Relaxed structures: BaBiO2I

In BaBiO2I, every Bi atom was replaced by P, Sc, In or Lu. Each began in the structure of BaBiO2I, and the atoms and the lattice relaxed within its symmetry.

BaBiO2I (Cmcm), relaxed in PBEsol:
{"group": "Cmcm", "cell": {"a": 6.037, "b": 13.888, "c": 5.838}, "sites": [["Ba", "4c", 0, 0.3982, 0.25], ["Bi", "4c", 0, 0.0707, 0.25], ["I", "4c", 0, 0.2527, 0.75], ["O", "8e", 0.225, 0, 0]]}

BaLuO2I (Cmcm), held on the lattice of BaBiO2I, relaxed in PBEsol:
{"group": "Cmcm", "cell": {"a": 6.037, "b": 13.888, "c": 5.838}, "sites": [["Ba", "4c", 0, 0.4051, 0.25], ["I", "4c", 0, 0.2471, 0.75], ["Lu", "4c", 0, 0.0562, 0.25], ["O", "8e", 0.2235, 0, 0]]}
